Relaxed structures: Mg6LuSc

One point defect at a time was put into Mg6LuSc: Mg vacancy (site 1 of 2); Mg vacancy (site 2 of 2). The perfect cell has 24 atoms. Its lattice was held, and the atoms relaxed.

A neutral Mg vacancy (site 1 of 2) in Mg6LuSc (P-6m2), 24-atom cell, relaxed in PBEsol (VASP):
23
Lattice="6.469 0 5.0951 -3.2345 5.6023 5.0951 -3.2345 -5.6023 5.0951" pbc="T T T"
Mg 0.01 -1.845 2.559
Mg -1.588 0.884 2.576
Mg 1.607 0.893 2.597
Lu -0.108 -3.705 5.093
Mg -1.605 -0.879 5.119
Mg 1.66 -0.934 5.126
Lu -3.234 1.87 5.095
Mg 0.035 1.883 5.093
Mg -1.634 4.656 5.091
Sc -3.258 -1.91 7.57
Mg 0 -1.842 7.643
Mg 1.613 0.934 7.624
Sc 0 3.749 7.643
Sc 3.258 -1.91 7.715
Mg -1.613 0.934 7.661
Lu 0.108 -3.705 10.193
Mg -1.66 -0.934 10.16
Mg 1.605 -0.879 10.166
Mg -0.035 1.883 10.192
Mg 1.634 4.656 10.194
Mg -0.01 -1.845 12.726
Mg -1.607 0.893 12.688
Mg 1.588 0.884 12.709

A neutral Mg vacancy (site 2 of 2) in Mg6LuSc (P-6m2), 24-atom cell, relaxed in PBEsol (VASP):
23
Lattice="6.469 0 5.0951 -3.2345 5.6023 5.0951 -3.2345 -5.6023 5.0951" pbc="T T T"
Mg -1.594 0.917 2.51
Mg -0.003 -1.839 2.585
Mg 1.587 -0.993 5.112
Mg -1.627 -0.92 5.104
Mg -0.057 1.861 5.127
Mg -1.651 4.623 5.063
Lu -0.104 -3.77 5.309
Sc -3.149 -1.889 7.641
Sc 3.237 -1.866 7.643
Mg 1.618 0.969 7.603
Sc 0.024 3.82 7.644
Mg 0.046 -1.695 7.665
Mg -4.82 0.917 7.682
Mg -1.64 1.006 7.709
Lu -0.083 -3.807 9.977
Mg 3.168 -3.731 10.173
Mg -1.627 -0.939 10.19
Mg 1.623 -0.944 10.208
Mg -0.006 1.878 10.172
Lu 3.226 1.862 10.19
Mg 1.625 4.653 10.181
Mg 0.051 -1.924 12.672
Mg -1.445 0.888 12.715
